Relaxed structures: PdNi3

Biaxial strain was applied to PdNi3 in the (100) plane. Positive strain is tensile. Indices refer to the conventional cell of the ordered crystal (Cmmm). On the cubic axes of the simpler crystal in which Ni and Pd aren't told apart, (100) is of the type {110}. The atoms and the rest of the lattice relaxed, so that the only stress is the imposed one.

PdNi3 (Cmmm), -1.2% biaxial strain in the (100) plane, spin-polarized, relaxed in PBEsol (VASP):
{"group": "Cmmm", "cell": {"a": 5.121, "b": 7.014, "c": 2.542}, "sites": [["Ni", "2c", 0, 0.5, 0.5], ["Ni", "4e", 0.25, 0.25, 0], ["Pd", "2d", 0, 0, 0.5]]}

PdNi3 (Cmmm), -2.4% biaxial strain in the (100) plane, spin-polarized, relaxed in PBEsol (VASP):
{"group": "Cmmm", "cell": {"a": 5.185, "b": 6.928, "c": 2.511}, "sites": [["Ni", "2c", 0, 0.5, 0.5], ["Ni", "4e", 0.25, 0.25, 0], ["Pd", "2d", 0, 0, 0.5]]}

PdNi3 (Cmmm), -3.6% biaxial strain in the (100) plane, spin-polarized, relaxed in PBEsol (VASP):
{"group": "Cmmm", "cell": {"a": 5.265, "b": 6.843, "c": 2.48}, "sites": [["Ni", "2c", 0, 0.5, 0.5], ["Ni", "4e", 0.25, 0.25, 0], ["Pd", "2d", 0, 0, 0.5]]}

PdNi3 (Cmmm), -3.6% biaxial strain in the (100) plane, other dimensions held, spin-polarized, relaxed in PBEsol (VASP):
{"group": "Cmmm", "cell": {"a": 5.069, "b": 6.843, "c": 2.48}, "sites": [["Ni", "2c", 0, 0.5, 0.5], ["Ni", "4e", 0.25, 0.25, 0], ["Pd", "2d", 0, 0, 0.5]]}
